Relaxed structures: W2Se3Te

In W2Se3Te, every W atom was replaced by Nb, Mo, Sn or Re. Each began in the structure of W2Se3Te, and the atoms and the lattice relaxed within its symmetry.

W2Se3Te (P3m1), relaxed in PBE+D3(BJ) (VASP):
{"group": "P3m1", "cell": {"a": 3.333, "c": 26.053}, "sites": [["Se", "1b", "1/3", "2/3", 0.4467], ["Se", "1b", "1/3", "2/3", 0.806], ["Se", "1b", "1/3", "2/3", 0.9339], ["Se", "1c", "2/3", "1/3", 0.1906], ["Se", "1c", "2/3", "1/3", 0.5621], ["Se", "1c", "2/3", "1/3", 0.6901], ["Te", "1b", "1/3", "2/3", 0.31], ["Te", "1c", "2/3", "1/3", 0.0539], ["W", "1b", "1/3", "2/3", 0.1271], ["W", "1b", "1/3", "2/3", 0.6262], ["W", "1c", "2/3", "1/3", 0.3833], ["W", "1c", "2/3", "1/3", 0.87]]}

Nb2Se3Te (P3m1), relaxed in PBE+D3(BJ) (VASP):
{"group": "P3m1", "cell": {"a": 3.468, "c": 25.713}, "sites": [["Nb", "1b", "1/3", "2/3", 0.1285], ["Nb", "1b", "1/3", "2/3", 0.6258], ["Nb", "1c", "2/3", "1/3", 0.3853], ["Nb", "1c", "2/3", "1/3", 0.8691], ["Se", "1b", "1/3", "2/3", 0.4483], ["Se", "1b", "1/3", "2/3", 0.8043], ["Se", "1b", "1/3", "2/3", 0.9339], ["Se", "1c", "2/3", "1/3", 0.1916], ["Se", "1c", "2/3", "1/3", 0.5608], ["Se", "1c", "2/3", "1/3", 0.6903], ["Te", "1b", "1/3", "2/3", 0.3095], ["Te", "1c", "2/3", "1/3", 0.0527]]}

Sn2Se3Te (P3m1), unstable to distortion according to a learned potential, relaxed in PBE+D3(BJ) (VASP):
{"group": "P3m1", "cell": {"a": 3.889, "c": 23.608}, "sites": [["Se", "1b", "1/3", "2/3", 0.4565], ["Se", "1b", "1/3", "2/3", 0.7967], ["Se", "1b", "1/3", "2/3", 0.9463], ["Se", "1c", "2/3", "1/3", 0.2009], ["Se", "1c", "2/3", "1/3", 0.5534], ["Se", "1c", "2/3", "1/3", 0.7002], ["Sn", "1b", "1/3", "2/3", 0.1266], ["Sn", "1b", "1/3", "2/3", 0.6269], ["Sn", "1c", "2/3", "1/3", 0.3854], ["Sn", "1c", "2/3", "1/3", 0.8683], ["Te", "1b", "1/3", "2/3", 0.2982], ["Te", "1c", "2/3", "1/3", 0.0406]]}

Re2Se3Te (P3m1), spin-polarized, unstable to distortion according to a learned potential, relaxed in PBE+D3(BJ) (VASP):
{"group": "P3m1", "cell": {"a": 3.288, "c": 25.901}, "sites": [["Re", "1b", "1/3", "2/3", 0.127], ["Re", "1b", "1/3", "2/3", 0.6277], ["Re", "1c", "2/3", "1/3", 0.3866], ["Re", "1c", "2/3", "1/3", 0.8681], ["Se", "1b", "1/3", "2/3", 0.4492], ["Se", "1b", "1/3", "2/3", 0.8036], ["Se", "1b", "1/3", "2/3", 0.9323], ["Se", "1c", "2/3", "1/3", 0.1896], ["Se", "1c", "2/3", "1/3", 0.564], ["Se", "1c", "2/3", "1/3", 0.6927], ["Te", "1b", "1/3", "2/3", 0.3093], ["Te", "1c", "2/3", "1/3", 0.0498]]}

Re2Se3Te (P3m1), held on the lattice of W2Se3Te, spin-polarized, relaxed in PBE+D3(BJ) (VASP):
{"group": "P3m1", "cell": {"a": 3.333, "c": 26.065}, "sites": [["Re", "1b", "1/3", "2/3", 0.1267], ["Re", "1b", "1/3", "2/3", 0.6281], ["Re", "1c", "2/3", "1/3", 0.3865], ["Re", "1c", "2/3", "1/3", 0.8683], ["Se", "1b", "1/3", "2/3", 0.4476], ["Se", "1b", "1/3", "2/3", 0.8055], ["Se", "1b", "1/3", "2/3", 0.931], ["Se", "1c", "2/3", "1/3", 0.1879], ["Se", "1c", "2/3", "1/3", 0.5658], ["Se", "1c", "2/3", "1/3", 0.6912], ["Te", "1b", "1/3", "2/3", 0.3105], ["Te", "1c", "2/3", "1/3", 0.0509]]}
